Computed properties of GeSnO2I2 (P4mm)

GeSnO2I2 was built from PbSnO2Br2 (P4mm; itself made from BiOCl by substitution) by replacing Pb by Ge, then replacing Br by I.

r2SCAN+rVV10: meta-GGA DFT (VASP), gave the structure

Computing times, on virtual CPUs of a shared Intel Xeon server
Method | k-points | One run
r2SCAN+rVV10 (VASP) | 10×10×4 | 3.1 min on 2 CPUs
r2SCAN (VASP) | 10×10×4 | 4.6 min on 1 CPU
One run is the wall time to compute the 6-atom cell from scratch, at fixed geometry with those k-points, plus any analysis of its bands, orbitals and charges, which differs between methods.

A machine-learned potential finds that this structure, once disturbed, distorts and gains at least 96 meV per atom. The formation energy's elemental references include the I2 molecule. The density of states is a broadened average over interpolated bands, and can be 20% or more from the value at the Fermi level itself.

Formation energy (eV/atom): r2SCAN+rVV10 gives −0.964
Volume per atom (Å³): r2SCAN+rVV10 gives 22.06
Density of states at E_F (states/eV per atom): r2SCAN+rVV10 gives 0.34

It has no band gap in r2SCAN+rVV10, and the states at the Fermi level are mainly I p. Local-orbital LDA in the program SIESTA disagrees on the density of states at E_F, giving 0.55 states/eV per atom.

The crystal is tetragonal (P4mm). Its primitive cell in POSCAR format:
GeSnO2I2
1.0
3.7001 0 0
0 3.7001 0
0 0 9.6657
O I Sn Ge
2 2 1 1
Direct
0 0.5 0.9901
0.5 0 0.9901
0.5 0.5 0.6823
0 0 0.3599
0 0 0.8747
0.5 0.5 0.1029